Relaxed structures: MgAl

The amount of Li in MgAl was varied, by putting it in place of one Mg atom (13-fold site) in cells of 36, 24 and 12 atoms. In each cell the atoms and the lattice relaxed.

Li substituting for Mg (13-fold site) in MgAl (P2/m), 5.56% Li, relaxed in PBEsol (VASP):
36
Lattice="4.486 0 -7.1684 0 -9.1632 0 -5.5579 0 -7.9174" pbc="T T T"
Al 0.559 -9.136 -12.702
Al 0.559 -6.136 -12.702
Al 0.544 -3.054 -12.705
Mg -2.01 -7.636 -12.473
Mg -2.008 -4.589 -12.483
Mg -2.008 -1.519 -12.483
Mg 0.408 -7.636 -10.144
Mg 0.407 -4.586 -10.149
Mg 0.407 -1.522 -10.149
Al -2.143 -6.103 -9.919
Al -2.148 -3.054 -9.924
Al -2.143 -0.006 -9.919
Al -3.054 -7.636 -7.738
Al -3.051 -4.581 -7.728
Al -3.051 -1.528 -7.728
Mg -0.555 -9.153 -7.517
Mg -0.555 -6.119 -7.517
Mg -0.533 -3.054 -7.545
Al 1.969 -7.636 -7.363
Al 1.974 -4.606 -7.365
Al 1.974 -1.503 -7.365
Mg 4.476 -3.054 -7.169
Al 1.059 -9.136 -5.155
Al 1.059 -6.136 -5.155
Al 1.085 -3.054 -5.174
Li -1.499 -7.636 -4.917
Mg -1.469 -4.603 -4.933
Mg -1.469 -1.506 -4.933
Mg 0.947 -7.636 -2.606
Mg 0.938 -4.581 -2.613
Mg 0.938 -1.527 -2.613
Al -1.599 -9.14 -2.405
Al -1.599 -6.132 -2.405
Al -1.616 -3.054 -2.382
Mg 0.002 -6.108 -0.003
Mg 0.002 0 -0.003

Li substituting for Mg (13-fold site) in MgAl (P2/m), 8.33% Li, relaxed in PBEsol (VASP):
24
Lattice="-5.0682 6.0228 -0.2739 5.0682 6.0228 0.2739 4.6786 0 -7.2565" pbc="T T T"
Mg 4.66 6.032 -7.235
Mg 4.66 9.025 -7.235
Al 1.218 2.996 -5.17
Al 1.247 6.054 -5.169
Al 1.247 9.003 -5.169
Al 6.287 6.038 -4.896
Mg 3.713 1.506 -4.636
Mg 3.716 4.544 -4.643
Li 3.697 7.528 -4.617
Mg 3.716 10.513 -4.643
Mg 0.967 1.506 -2.625
Mg 0.971 4.523 -2.622
Mg 0.963 7.528 -2.604
Mg 0.971 10.534 -2.622
Al -1.617 6.015 -2.358
Al 3.452 3.019 -2.084
Al 3.461 6.041 -2.105
Al 3.461 9.016 -2.105
Al -2.537 4.498 -0.137
Al -2.541 7.528 -0.146
Mg 0.005 3.016 -0.003
Mg 0.005 12.041 -0.003
Al 2.532 4.537 0.137
Al 2.533 7.528 0.128

Li substituting for Mg (13-fold site) in MgAl (P2/m), 16.7% Li, relaxed in PBEsol (VASP):
12
Lattice="-5.1104 2.9924 -0.5735 5.1104 2.9924 0.5735 -0.8591 -2.9924 -7.4148" pbc="T T T"
Al -3.419 1.496 -7.685
Mg -0.877 0.015 -7.396
Mg -0.877 2.977 -7.396
Li -1.976 1.496 -5.022
Al 0.576 0.018 -4.895
Al 0.576 2.975 -4.895
Mg 3.145 1.496 -4.455
Mg -3.972 1.496 -2.996
Al -1.429 0.009 -2.538
Al -1.429 2.983 -2.538
Mg 1.114 1.496 -2.357
Al -2.557 1.496 -0.304
